Trigonal Ba2FeLi from first principles

Ba2FeLi was modelled from Ba2NiZn (R3m) by replacing Zn by Li, then replacing Ni by Fe.

Method
The geometry is from r2SCAN (our DFT code, 500 eV cutoff) under symmetry constraints. Single-point runs followed with rVV10+SOC (VASP). Values from the hybrid HSE06 (our DFT code) and PBEsol (our DFT code) follow a separate relaxation.

Computing times, on virtual CPUs of a shared AMD EPYC server
Method | k-points | One run
r2SCAN (our DFT code) | 10×10×10 | 2.5 min on 2 CPUs
PBEsol (our DFT code) | 10×10×10 | 2.3 min on 1 CPU
rVV10+SOC (VASP) | 10×10×10 | not given
MVS (VASP) | 10×10×10 | not given
HSE06 (our DFT code) | 8×8×8 | 89 s on 12 CPUs
PBEsol+DMFT (w2dynamics) | 8×8×8 | not given
One run is the wall time to compute the 4-atom cell from scratch, at fixed geometry with those k-points, plus any analysis of its bands, orbitals and charges, which differs between methods. DMFT's k-points and times are for primitive cells, which can have fewer atoms, and one run covers its bands and all the iterations of its loop.

r2SCAN tends to overstate a metal's moments. The Fermi velocity is from interpolated bands, which at times puts it 10 to 20% too low. HSE06 tends to make a metal's bands too wide and its moments too large, so a GGA is often nearer to measurement. The density of states is a broadened average over interpolated bands, and can be 20% or more from the value at the Fermi level itself. Bulk Ba2FeLi was computed with parallel spins. At its relaxed geometry under PBEsol, the lower of two antiparallel starts ends about 25 meV per magnetic atom lower, so the moment, gap and stability given are not the ground state's. That test may not hold for r2SCAN, which finds much larger moments. A review of the runs doubts the highest phonon at Γ from r2SCAN (our DFT code), as the run may have ended in a false, metastable or unconverged electronic or spin state.

Structure
The crystal is trigonal (R3m). Its primitive cell in POSCAR format:
Ba2FeLi
1.0
-4.7682 0 0
2.3841 -4.1294 0
2.3841 1.3765 8.3737
Fe Li Ba
1 1 2
Direct
0.1657 0.5829 0.7486
0.4969 0.2485 0.7454
0.0068 0.0034 0.0102
0.6544 0.8272 0.4815

Properties
Property | r2SCAN | HSE06 | PBEsol | rVV10+SOC
Formation energy (eV/atom) | 0.420 | 0.327 | 0.496 | n/a
Spin moment per atom (μB) | 0.67 | 0.75 | 0.53 | 0.60
Volume per atom (Å³) | 41.22 | 44.09 | 36.03 | n/a
Density of states at E_F (states/eV per atom) | 0.97 | 0.71 | 1.93 | 1.39
Highest phonon at Γ (cm⁻¹) | 258 | n/a | n/a | n/a
Mean Fermi velocity (10⁵ m/s) | 2.2 | n/a | 1.5 | n/a

It has no band gap in r2SCAN. It has none in HSE06 either. Dynamical mean-field theory (PBEsol+DMFT in w2dynamics; U = 6.6 eV and J = 0.82 eV on Fe d) describes the paramagnet at 600 K. Such results depend on U and J. The paramagnet is a metal whose carriers scatter strongly off the large moments of Fe, so no mass enhancement is given. It has unscreened d moments of up to 2.8 μB.

Stability
At 0 K, r2SCAN finds it unstable in this magnetic order. In r2SCAN it is unstable against its elements.